Relaxed structures: V2MnRu3

Films of V2MnRu3 were cut with (110) or (101) faces. Each has the bulk's composition, and bare surfaces. Indices refer to the conventional cell of the ordered crystal (P4/mmm). On the cubic axes of the simpler crystal in which V and Mn aren't told apart, (110) is of the type {110} and (101) is of the type {310}. The in-plane lattice was held at the bulk's, and all atoms relaxed.

The (110) surface of V2MnRu3 (P4/mmm), 8.5 Å film, spin-polarized, not the ground state, relaxed in PBEsol:
24
Lattice="8.8369 0 0 0 4.2256 0 0 0 19.3383" pbc="T T F"
Mn 0 2.113 6.376
V 2.938 2.113 6.495
V 5.899 2.113 6.495
Ru 1.543 0 6.651
Ru 4.418 0 6.659
Ru 7.294 0 6.651
Mn 0 0 8.589
V 2.885 0 8.587
V 5.952 0 8.587
Ru 1.511 2.113 8.619
Ru 4.418 2.113 8.599
Ru 7.326 2.113 8.619
Ru 1.511 0 10.719
Ru 4.418 0 10.739
Ru 7.326 0 10.719
Mn 0 2.113 10.749
V 2.885 2.113 10.751
V 5.952 2.113 10.751
Ru 1.543 2.113 12.687
Ru 4.418 2.113 12.68
Ru 7.294 2.113 12.687
V 2.938 0 12.843
V 5.899 0 12.843
Mn 0 0 12.962

The (110) surface of V2MnRu3 (P4/mmm), 8.5 Å film, spin-polarized, not the ground state, relaxed in r2SCAN (doubtful):
24
Lattice="9.0257 0 0 0 4.2497 0 0 0 19.3383" pbc="T T F"
Mn 0 2.125 6.363
V 2.986 2.125 6.509
V 6.04 2.125 6.509
Ru 1.664 0 6.607
Ru 4.513 0 6.644
Ru 7.362 0 6.607
Mn 0 0 8.569
V 2.961 0 8.567
V 6.064 0 8.567
Ru 1.608 2.125 8.626
Ru 4.513 2.125 8.609
Ru 7.418 2.125 8.626
Ru 1.608 0 10.712
Ru 4.513 0 10.729
Ru 7.418 0 10.712
Mn 0 2.125 10.769
V 2.961 2.125 10.772
V 6.064 2.125 10.772
Ru 1.664 2.125 12.731
Ru 4.513 2.125 12.694
Ru 7.362 2.125 12.731
V 2.986 0 12.829
V 6.04 0 12.829
Mn 0 0 12.976

The (101) surface of V2MnRu3 (P4/mmm), 11.3 Å film, spin-polarized, not the ground state, relaxed in PBEsol:
24
Lattice="9.3284 0 0 0 2.988 0 0 0 23.3466" pbc="T T F"
V 5.519 0 6.705
Ru 1.171 1.494 6.732
Mn 8.415 0 7.215
Ru 3.842 1.494 7.46
Ru 6.574 1.494 8.318
V 1.818 0 8.358
Ru 9.314 1.494 9.288
V 4.656 0 9.361
Mn 7.416 0 10.238
Ru 2.752 1.494 10.29
V 0.801 0 11.157
Ru 5.528 1.494 11.209
Ru 8.343 1.494 12.138
V 3.742 0 12.189
Mn 6.455 0 13.109
Ru 1.791 1.494 13.056
V 9.215 0 13.985
Ru 4.557 1.494 14.059
V 2.725 0 14.988
Ru 7.297 1.494 15.028
Ru 0.701 1.494 15.887
Mn 5.457 0 16.131
V 8.352 0 16.642
Ru 3.372 1.494 16.614
